Crystal record: Sr3Ni2WO9 (P-3m1)

The starting structure is that of Ba3In2MoO9 (P-3m1), with In replaced by Ni, Mo replaced by W, and Ba replaced by Sr.

Method
VASP relaxed the atoms and the lattice in PBE+U, with PBE PAW potentials (O, Ni_pv, Sr_sv, W_sv), a 520 eV cutoff, Gaussian smearing of 0.05 eV, U = 6.2 eV on Ni d, U = 6.2 eV on W d and 5×5×3 k-points along the computed cell's own vectors. r2SCAN was run once at that geometry, with no U, from the same starting spins. The spins are collinear and spin–orbit coupling is left out, so no moment has an orbital part. An atom's moment is the part within a sphere round it, so the atoms' moments needn't add up to the cell's. In a test, such moments on V to Ni lay typically 0.2 to 0.4 μB from measured ordered moments. In a test, a search of spin orders like the one below ended with antiparallel spins for three in four known antiferromagnets, and with parallel ones for seven in eight ferromagnets.

Computing times, on virtual CPUs of a shared Intel Xeon server
Method | k-points | Work | Runs | Total CPU time
PBE+U (VASP) | 5×5×3 | 1 cell of 15 atoms, relaxed | 8 | 91 min
r2SCAN (VASP) | 5×5×3 | 1 cell of 15 atoms, fixed geometry | 1 | 12 min
A total includes any relaxation, mostly from another method's geometry, and further runs for band edges, spin states, other properties or references, whose cells and meshes can differ.

In a metal, r2SCAN tends to overstate moments. The PBE+U formation energy is against the pure elements, each relaxed by the same method but with no U on Ni or W. It includes the fitted corrections of Wang et al. (2021) that the Materials Project uses: −0.687 eV for each O, −2.541 eV for each Ni and −4.438 eV for each W. In a test on known compounds, such values lay typically 0.05 eV per atom from measured enthalpies, and over 0.18 in one case of ten. It doesn't show whether the crystal is stable against other compounds.

Structure
The crystal is trigonal, P-3m1 (No. 164), with a = 5.575 Å, c = 6.926 Å. These and the sites are of the conventional cell, and the computed one has 15 atoms.

Element | Site | Position | Spin moment in PBE+U (μB) | Spin moment in r2SCAN (μB)
O | 6i | 0.3268, 0.1634, 0.1622 | −0.02 | 0.02
O | 3f | 0, 1/2, 1/2 | −0.30 | −0.17
Ni | 2d | 2/3, 1/3, 0.3327 | 1.57 | 1.18
Sr | 1b | 0, 0, 1/2 | 0.01 | 0.00
Sr | 2d | 1/3, 2/3, 0.1930 | 0.00 | 0.00
W | 1a | 0, 0, 0 | 0.07 | 0.05

Results
Net spin moment of the 15-atom cell: PBE+U gives 2.00 μB, r2SCAN gives 2.00 μB
Formation energy: PBE+U gives −2.320 eV/atom
Volume: PBE+U gives 12.43 Å³ per atom

In PBE+U the state given has parallel spins, and no gap or one of under 0.1 eV. Its spins started with sizes of 3 μB on Ni and 0.6 μB on W. The crystal was first relaxed from a start with parallel spins, and one other pattern of signs was then tried at that geometry. The first state is the one given. The other had antiparallel spins that cancel, and lay 650 meV per atom of Ni above it. An order that wasn't tried may lie lower. The relaxation kept the symmetry of the atoms and their starting spins. Any distortions of under 0.02 Å were then averaged out.